Magnetic moments of NdCo6Si5Sb (P-6m2)

The starting structure is that of ScMn6GaGe5 (P-6m2), with Sc replaced by Nd, Mn replaced by Co, Ge replaced by Si, and Ga replaced by Sb.

VASP relaxed the atoms and the lattice in PBE, with PBE PAW potentials (Si, Co, Sb, Nd_3), a 520 eV cutoff, Gaussian smearing of 0.1 eV and 6×6×4 k-points along the computed cell's own vectors. The spins are collinear and spin–orbit coupling is left out, so no moment has an orbital part. An atom's moment is the part within a sphere round it, so the atoms' moments needn't add up to the cell's.

Computing times, on virtual CPUs of a shared Intel Xeon server
Method | k-points | Work | Runs | Total CPU time
PBE (VASP) | 6×6×4 | 1 cell of 13 atoms, relaxed | 5 | 1.9 h
A total includes any relaxation, mostly from another method's geometry, and further runs for band edges, spin states, other properties or references, whose cells and meshes can differ.

A machine-learned potential finds that the relaxed structure, once disturbed, distorts and gains about 6 meV per atom or more. The 4f electrons of Nd are frozen in the core, as in Nd³⁺, so no computed moment includes theirs. By Hund's rules the free ion has 3.27 μB, from spin and orbit together, and a crystal's field can lower that. The PBE formation energy is against the pure elements, each relaxed by the same method, and has no fitted corrections. In a test on known compounds, such values lay typically 0.05 eV per atom from measured enthalpies, and over 0.18 in one case of ten. It doesn't show whether the crystal is stable against other compounds.

Property | Method and value
Net spin moment of the 13-atom cell, without the 4f electrons of Nd | PBE gives 0.00 μB
Formation energy | PBE gives −0.368 eV/atom
Volume | PBE gives 13.41 Å³ per atom

In PBE the state given has no atom with a moment of 0.1 μB or more, and no gap or one of under 0.1 eV. Its spins started with sizes of 2.5 μB on Co. The crystal was first relaxed from a start with parallel spins, and two other patterns of signs were then tried at that geometry. Both ended with much the same moments as the first. An order that wasn't tried may lie lower. The relaxation kept the symmetry of the atoms and their starting spins. Any distortions of under 0.02 Å were then averaged out.

The crystal is hexagonal, P-6m2 (No. 187), with a = 5.071 Å, c = 7.828 Å. These and the sites are of the conventional cell, and the computed one has 13 atoms.

Element | Site | Position | Spin moment in PBE, without the 4f electrons of Nd (μB)
Si | 1c | 1/3, 2/3, 0 | 0.00
Si | 1e | 2/3, 1/3, 0 | 0.00
Si | 2g | 0, 0, 0.3478 | 0.00
Si | 1d | 1/3, 2/3, 1/2 | 0.00
Co | 6n | 0.0066, 0.5033, 0.2447 | 0.00
Sb | 1f | 2/3, 1/3, 1/2 | 0.00
Nd | 1a | 0, 0, 0 | 0.00